Relaxed structures: Y2O3

The amount of N in Y2O3 was varied, by putting it in place of one O atom (6-fold site) in cells of 30, 15 and 10 atoms. In each cell the atoms and the lattice relaxed.

Y2O3 (P-3m1), relaxed in WC (ABINIT):
{"group": "P-3m1", "cell": {"a": 3.637, "c": 5.786}, "sites": [["O", "1a", 0, 0, 0], ["O", "2d", "1/3", "2/3", 0.6465], ["Y", "2d", "1/3", "2/3", 0.2488]]}

N substituting for O (6-fold site) in Y2O3 (P-3m1), 5.56% N, spin-polarized, relaxed in r2SCAN (VASP):
{"group": "P-31m", "cell": {"a": 6.348, "c": 11.702}, "sites": [["N", "1a", 0, 0, 0], ["O", "1b", 0, 0, 0.5], ["O", "2c", "1/3", "2/3", 0], ["O", "2d", "1/3", "2/3", 0.5], ["O", "6k", 0, 0.3299, 0.8227], ["O", "6k", 0, 0.3348, 0.324], ["Y", "6k", 0, 0.3327, 0.6242], ["Y", "6k", 0, 0.3378, 0.1248]]}

N substituting for O (6-fold site) in Y2O3 (P-3m1), 5.56% N, spin-polarized, relaxed in PBE (VASP):
{"group": "P-31m", "cell": {"a": 6.369, "c": 11.797}, "sites": [["N", "1a", 0, 0, 0], ["O", "1b", 0, 0, 0.5], ["O", "2c", "1/3", "2/3", 0], ["O", "2d", "1/3", "2/3", 0.5], ["O", "6k", 0, 0.3304, 0.8228], ["O", "6k", 0, 0.3346, 0.3236], ["Y", "6k", 0, 0.3328, 0.6247], ["Y", "6k", 0, 0.3371, 0.1247]]}

N substituting for O (6-fold site) in Y2O3 (P-3m1), 11.1% N, spin-polarized, relaxed in r2SCAN (VASP):
{"group": "P-31m", "cell": {"a": 6.363, "c": 5.855}, "sites": [["N", "1a", 0, 0, 0], ["O", "2c", "1/3", "2/3", 0], ["O", "6k", 0, 0.3315, 0.3534], ["Y", "6k", 0, 0.3372, 0.7511]]}

N substituting for O (6-fold site) in Y2O3 (P-3m1), 11.1% N, spin-polarized, relaxed in PBE (VASP):
{"group": "P-31m", "cell": {"a": 6.382, "c": 5.901}, "sites": [["N", "1a", 0, 0, 0], ["O", "2c", "1/3", "2/3", 0], ["O", "6k", 0, 0.3318, 0.6463], ["Y", "6k", 0, 0.3365, 0.2489]]}

N substituting for O (6-fold site) in Y2O3 (P-3m1), 16.7% N, spin-polarized, relaxed in r2SCAN (VASP):
10
Lattice="3.6859 0 0 -1.843 3.1921 0 0 0 11.692" pbc="T T T"
N 0 0 0
Y 0 2.128 1.462
O 1.843 1.064 2.085
O 0 2.128 3.801
Y 1.843 1.064 4.401
O 0 0 5.846
Y 0 2.128 7.291
O 1.843 1.064 7.891
O 0 2.128 9.607
Y 1.843 1.064 10.229

N substituting for O (6-fold site) in Y2O3 (P-3m1), 16.7% N, spin-polarized, relaxed in PBE (VASP):
10
Lattice="3.6857 0 0 -1.8429 3.1919 0 0 0 11.8595" pbc="T T T"
N 0 0 0
Y 0 2.128 1.487
O 1.843 1.064 2.124
O 0 2.128 3.854
Y 1.843 1.064 4.462
O 0 0 5.93
Y 0 2.128 7.397
O 1.843 1.064 8.005
O 0 2.128 9.735
Y 1.843 1.064 10.373

N substituting for O (6-fold site) in Y2O3 (P-3m1), 16.7% N, spin-polarized, relaxed in WC (ABINIT):
10
Lattice="3.6525 0 0 -1.8263 3.1632 0 0 0 11.6422" pbc="T T T"
N 0 0 0
Y 0 2.109 1.458
O 1.826 1.054 2.089
O 0 2.109 3.786
Y 1.826 1.054 4.388
O 0 0 5.821
Y 0 2.109 7.254
O 1.826 1.054 7.856
O 0 2.109 9.553
Y 1.826 1.054 10.184
